Relaxed structures: K4ZnP2

Shear strain was applied to K4ZnP2 between [0001] and [1-100]. The strain is the decrease of the right angle between them, in hundredths of a radian. Only the atoms relaxed in the strained cells.

K4ZnP2 (R-3m), relaxed in SCAN (VASP):
{"group": "R-3m", "cell": {"a": 5.609, "c": 26.024}, "sites": [["K", "6c", 0, 0, 0.2083], ["K", "6c", 0, 0, 0.3843], ["P", "6c", 0, 0, 0.0842], ["Zn", "3a", 0, 0, 0]]}

K4ZnP2 (R-3m), +1.5% shear strain between [0001] and [1-100], relaxed in r2SCAN (VASP):
{"group": "C2/m", "cell": {"a": 9.754, "b": 5.631, "c": 9.243, "beta": 109.73}, "sites": [["K", "4i", 0.1144, 0.5, 0.8469], ["K", "4i", 0.2081, 0, 0.6251], ["P", "4i", 0.0854, 0, 0.2521], ["Zn", "2a", 0, 0, 0]]}

K4ZnP2 (R-3m), +1.5% shear strain between [0001] and [1-100], relaxed in PBE (VASP):
{"group": "C2/m", "cell": {"a": 9.83, "b": 5.675, "c": 9.318, "beta": 109.73}, "sites": [["K", "4i", 0.113, 0.5, 0.8427], ["K", "4i", 0.2081, 0, 0.6254], ["P", "4i", 0.0859, 0, 0.2534], ["Zn", "2a", 0, 0, 0]]}

K4ZnP2 (R-3m), +1.5% shear strain between [0001] and [1-100], relaxed in SCAN (VASP):
{"group": "C2/m", "cell": {"a": 9.715, "b": 5.609, "c": 9.215, "beta": 109.71}, "sites": [["K", "4i", 0.1138, 0.5, 0.8476], ["K", "4i", 0.2074, 0, 0.6248], ["P", "4i", 0.0865, 0, 0.2524], ["Zn", "2a", 0, 0, 0]]}

K4ZnP2 (R-3m), +3% shear strain between [0001] and [1-100], relaxed in r2SCAN (VASP):
{"group": "C2/m", "cell": {"a": 9.755, "b": 5.631, "c": 9.198, "beta": 108.97}, "sites": [["K", "4i", 0.1132, 0.5, 0.8469], ["K", "4i", 0.2078, 0, 0.6251], ["P", "4i", 0.0867, 0, 0.2521], ["Zn", "2a", 0, 0, 0]]}

K4ZnP2 (R-3m), +3% shear strain between [0001] and [1-100], relaxed in PBE (VASP):
{"group": "C2/m", "cell": {"a": 9.831, "b": 5.675, "c": 9.273, "beta": 108.97}, "sites": [["K", "4i", 0.1118, 0.5, 0.8428], ["K", "4i", 0.2079, 0, 0.6254], ["P", "4i", 0.0871, 0, 0.2533], ["Zn", "2a", 0, 0, 0]]}

K4ZnP2 (R-3m), +3% shear strain between [0001] and [1-100], relaxed in SCAN (VASP):
{"group": "C2/m", "cell": {"a": 9.716, "b": 5.609, "c": 9.17, "beta": 108.95}, "sites": [["K", "4i", 0.1128, 0.5, 0.8476], ["K", "4i", 0.2073, 0, 0.6248], ["P", "4i", 0.0874, 0, 0.2523], ["Zn", "2a", 0, 0, 0]]}

K4ZnP2 (R-3m), +4.5% shear strain between [0001] and [1-100], relaxed in r2SCAN (VASP):
{"group": "C2/m", "cell": {"a": 9.756, "b": 5.631, "c": 9.153, "beta": 108.21}, "sites": [["K", "4i", 0.1119, 0.5, 0.847], ["K", "4i", 0.2076, 0, 0.6252], ["P", "4i", 0.0881, 0, 0.2519], ["Zn", "2a", 0, 0, 0]]}

K4ZnP2 (R-3m), +4.5% shear strain between [0001] and [1-100], relaxed in PBE (VASP):
{"group": "C2/m", "cell": {"a": 9.832, "b": 5.675, "c": 9.227, "beta": 108.2}, "sites": [["K", "4i", 0.1107, 0.5, 0.8428], ["K", "4i", 0.2076, 0, 0.6254], ["P", "4i", 0.0882, 0, 0.2532], ["Zn", "2a", 0, 0, 0]]}

K4ZnP2 (R-3m), +4.5% shear strain between [0001] and [1-100], relaxed in SCAN (VASP):
{"group": "C2/m", "cell": {"a": 9.717, "b": 5.609, "c": 9.125, "beta": 108.19}, "sites": [["K", "4i", 0.112, 0.5, 0.8475], ["K", "4i", 0.2076, 0, 0.625], ["P", "4i", 0.0881, 0, 0.2522], ["Zn", "2a", 0, 0, 0]]}
